Relaxed structures: PdNiSi

Biaxial strain was applied to PdNiSi in the (11-20) plane. Positive strain is tensile. Indices refer to the conventional cell of the ordered crystal (P-62m). The atoms and the rest of the lattice relaxed, so that the only stress is the imposed one.

PdNiSi (P-62m), relaxed in PBE (VASP):
{"group": "P-62m", "cell": {"a": 6.156, "c": 3.502}, "sites": [["Ni", "3f", 0, 0.2537, 0], ["Pd", "3g", 0, 0.5998, 0.5], ["Si", "1b", 0, 0, 0.5], ["Si", "2c", "1/3", "2/3", 0]]}

PdNiSi (P-62m), -1% biaxial strain in the (11-20) plane, relaxed in PBE (VASP):
{"group": "Amm2", "cell": {"a": 3.467, "b": 10.556, "c": 6.226}, "sites": [["Ni", "2a", 0, 0, 0.7459], ["Ni", "4d", 0, 0.1271, 0.1271], ["Pd", "2b", 0.5, 0, 0.3991], ["Pd", "4e", 0.5, 0.2003, 0.8006], ["Si", "2b", 0.5, 0, 0.0004], ["Si", "4d", 0, 0.1664, 0.4996]]}

PdNiSi (P-62m), +1% biaxial strain in the (11-20) plane, relaxed in PBE (VASP):
{"group": "Amm2", "cell": {"a": 3.537, "b": 10.769, "c": 6.085}, "sites": [["Ni", "2a", 0, 0, 0.2537], ["Ni", "4d", 0, 0.1265, 0.8736], ["Pd", "2b", 0.5, 0, 0.5989], ["Pd", "4e", 0.5, 0.2001, 0.2004], ["Si", "2b", 0.5, 0, 0.0009], ["Si", "4d", 0, 0.167, 0.4992]]}

PdNiSi (P-62m), +2% biaxial strain in the (11-20) plane, relaxed in PBE (VASP):
{"group": "Amm2", "cell": {"a": 3.572, "b": 10.876, "c": 6.012}, "sites": [["Ni", "2a", 0, 0, 0.2541], ["Ni", "4d", 0, 0.1263, 0.8741], ["Pd", "2b", 0.5, 0, 0.598], ["Pd", "4e", 0.5, 0.2003, 0.2005], ["Si", "2b", 0.5, 0, 0.0022], ["Si", "4d", 0, 0.1674, 0.4982]]}

PdNiSi (P-62m), +2% biaxial strain in the (11-20) plane, other dimensions held, relaxed in PBE (VASP):
{"group": "Amm2", "cell": {"a": 3.572, "b": 10.876, "c": 6.156}, "sites": [["Ni", "2a", 0, 0, 0.254], ["Ni", "4d", 0, 0.1268, 0.8732], ["Pd", "2b", 0.5, 0, 0.6001], ["Pd", "4e", 0.5, 0.1994, 0.2001], ["Si", "2b", 0.5, 0, 0.0007], ["Si", "4d", 0, 0.167, 0.4993]]}
